Crystal record: TiIrCuAl6 (P4mm)

The starting structure is that of Al2Cu (P4/mmm), with 1/3 of the Cu replaced by Ti and 1/3 of the Cu replaced by Ir in one ordered arrangement.

The geometry is from r2SCAN (our DFT code, 500 eV cutoff) under symmetry constraints. Values from PBEsol (our DFT code), the machine-learned potential PET-OMat-S and MS-PBEl (VASP) follow a separate relaxation.

Computing times, on virtual CPUs of a shared AMD EPYC server
Method | k-points | One run
r2SCAN (our DFT code) | 8×8×4 | 64 s on 1 CPU
r2SCAN (GPAW) | 8×8×4 | not given
PBEsol (our DFT code) | 8×8×4 | 37 s on 1 CPU
SCAN (VASP) | 8×8×4 | not given
MS-PBEl (VASP) | 8×8×4 | not given
HSE06 (our DFT code) | 8×8×4 | 1.7 min on 4 CPUs
HISS (our DFT code) | 8×8×4 | 95 s on 4 CPUs
PET-OMat-S | n/a | under 1 s on 1 CPU
PBEsol+DMFT (w2dynamics) | 8×8×4 | not given
One run is the wall time to compute the 9-atom cell from scratch, at fixed geometry with those k-points, plus any analysis of its bands, orbitals and charges, which differs between methods. DMFT's k-points and times are for primitive cells, which can have fewer atoms, and one run covers its bands and all the iterations of its loop.

MS-PBEl is a meta-GGA “made simple”, meant for molecules on metals. The density of states is a broadened average over interpolated bands, and can be 20% or more from the value at the Fermi level itself.

data_TiIrCuAl6
_symmetry_space_group_name_H-M 'P4mm'
_symmetry_Int_Tables_number 99
_cell_length_a 4.228
_cell_length_b 4.228
_cell_length_c 8.763
_cell_angle_alpha 90
_cell_angle_beta 90
_cell_angle_gamma 90
loop_
_atom_site_label
_atom_site_fract_x
_atom_site_fract_y
_atom_site_fract_z
Al1 0 0.5 0.1844
Al2 0 0.5 0.5022
Al3 0 0.5 0.8154
Ti1 0 0 0.0035
Cu1 0 0 0.3378
Ir1 0 0 0.6547

At 0 K, PBEsol finds an imaginary vibration in a supercell of 162 atoms, which may only come from too few k-points.

Property | Method and value
Formation energy (eV/atom) | r2SCAN gives −0.282, PBEsol gives −0.236, PET-OMat-S gives −0.258, MS-PBEl gives −0.241
Volume per atom (Å³) | r2SCAN gives 17.41, PBEsol gives 17.23, PET-OMat-S gives 17.75, MS-PBEl gives 17.52
Bulk modulus (GPa) | PBEsol gives 106, PET-OMat-S gives 97
Density of states at E_F (states/eV per atom) | r2SCAN gives 0.37, PBEsol gives 0.40, MS-PBEl gives 0.40
Shear modulus (GPa) | PBEsol gives 54, PET-OMat-S gives 47
Debye temperature from elasticity (K) | PBEsol gives 424, PET-OMat-S gives 397
Highest phonon at Γ (cm⁻¹) | PBEsol gives 385, PET-OMat-S gives 379

It has no band gap in r2SCAN. It has none in HSE06 or HISS either. Dynamical mean-field theory (PBEsol+DMFT in w2dynamics; U = 3.7 eV and J = 0.57 eV on Ti d) describes the paramagnet at 600 K. Such results depend on U and J. The paramagnet is a Fermi liquid. It has a mass enhancement of 1.1 and no large unscreened d moment.